Relaxed structures: MnNi2Al

A uniaxial stress strained MnNi2Al along [001]. Positive strain is tensile. The atoms and the rest of the lattice relaxed, so that the only stress is the imposed one.

MnNi2Al (Fm-3m), -3% uniaxial strain along [001], spin-polarized, relaxed in PBEsol (Quantum ESPRESSO):
{"group": "I4/mmm", "cell": {"a": 4.096, "c": 5.54}, "sites": [["Al", "2a", 0, 0, 0], ["Mn", "2b", 0, 0, 0.5], ["Ni", "4d", 0, 0.5, 0.25]]}

MnNi2Al (Fm-3m), -1.5% uniaxial strain along [001], spin-polarized, relaxed in PBEsol (Quantum ESPRESSO):
{"group": "I4/mmm", "cell": {"a": 4.066, "c": 5.626}, "sites": [["Al", "2a", 0, 0, 0], ["Mn", "2b", 0, 0, 0.5], ["Ni", "4d", 0, 0.5, 0.25]]}

MnNi2Al (Fm-3m), +1.5% uniaxial strain along [001], spin-polarized, relaxed in PBEsol (Quantum ESPRESSO):
{"group": "I4/mmm", "cell": {"a": 4.011, "c": 5.797}, "sites": [["Al", "2a", 0, 0, 0], ["Mn", "2b", 0, 0, 0.5], ["Ni", "4d", 0, 0.5, 0.25]]}

MnNi2Al (Fm-3m), +3% uniaxial strain along [001], spin-polarized, relaxed in PBEsol (Quantum ESPRESSO):
{"group": "I4/mmm", "cell": {"a": 3.983, "c": 5.883}, "sites": [["Al", "2a", 0, 0, 0], ["Mn", "2b", 0, 0, 0.5], ["Ni", "4d", 0, 0.5, 0.25]]}

MnNi2Al (Fm-3m), +3% uniaxial strain along [001], other dimensions held, spin-polarized, relaxed in PBEsol (Quantum ESPRESSO):
{"group": "I4/mmm", "cell": {"a": 4.039, "c": 5.883}, "sites": [["Al", "2a", 0, 0, 0], ["Mn", "2b", 0, 0, 0.5], ["Ni", "4d", 0, 0.5, 0.25]]}
